Relaxed structures: WReS2Te2

In WReS2Te2, every W atom was replaced by Nb, Mo or Sn. Each began in the structure of WReS2Te2, and the atoms and the lattice relaxed within its symmetry.

WReS2Te2 (Pmn21), unstable to distortion according to a learned potential, relaxed in rev-vdW-DF2 (VASP):
{"group": "Pmn2_1", "cell": {"a": 3.275, "b": 6.048, "c": 13.109}, "sites": [["Re", "2a", 0, 0.998, 0.0023], ["S", "2a", 0, 0.229, 0.4077], ["S", "2a", 0, 0.2679, 0.8672], ["Te", "2a", 0, 0.6271, 0.1217], ["Te", "2a", 0, 0.8754, 0.656], ["W", "2a", 0, 0.6179, 0.4902]]}

NbReS2Te2 (Pmn21), unstable to distortion according to a learned potential, relaxed in rev-vdW-DF2 (VASP):
{"group": "Pmn2_1", "cell": {"a": 3.359, "b": 6.078, "c": 13.022}, "sites": [["Nb", "2a", 0, 0.6128, 0.4855], ["Re", "2a", 0, 0.0086, 0.0056], ["S", "2a", 0, 0.2118, 0.4093], ["S", "2a", 0, 0.2694, 0.863], ["Te", "2a", 0, 0.6318, 0.1244], ["Te", "2a", 0, 0.8741, 0.6575]]}

MoReS2Te2 (Pmn21), unstable to distortion according to a learned potential, relaxed in r2SCAN+D3(BJ) (VASP):
{"group": "Pmn2_1", "cell": {"a": 3.258, "b": 6.066, "c": 13.071}, "sites": [["Mo", "2a", 0, 0.6229, 0.4907], ["Re", "2a", 0, 0.9909, 0.0017], ["S", "2a", 0, 0.2324, 0.4084], ["S", "2a", 0, 0.258, 0.8694], ["Te", "2a", 0, 0.6217, 0.122], ["Te", "2a", 0, 0.8819, 0.6531]]}

MoReS2Te2 (Pmn21), unstable to distortion according to a learned potential, relaxed in rev-vdW-DF2 (VASP):
{"group": "Pmn2_1", "cell": {"a": 3.261, "b": 6.081, "c": 13.026}, "sites": [["Mo", "2a", 0, 0.6222, 0.4903], ["Re", "2a", 0, 0.9917, 0.0016], ["S", "2a", 0, 0.2333, 0.4074], ["S", "2a", 0, 0.2583, 0.8674], ["Te", "2a", 0, 0.6223, 0.1231], ["Te", "2a", 0, 0.88, 0.6555]]}

SnReS2Te2 (Pmn21), unstable to distortion according to a learned potential, relaxed in rev-vdW-DF2 (VASP):
{"group": "Pmn2_1", "cell": {"a": 3.386, "b": 7.217, "c": 12.088}, "sites": [["Re", "2a", 0, 0.9057, 0.9943], ["S", "2a", 0, 0.164, 0.879], ["S", "2a", 0, 0.2569, 0.3972], ["Sn", "2a", 0, 0.6106, 0.4861], ["Te", "2a", 0, 0.6227, 0.1468], ["Te", "2a", 0, 0.923, 0.6418]]}
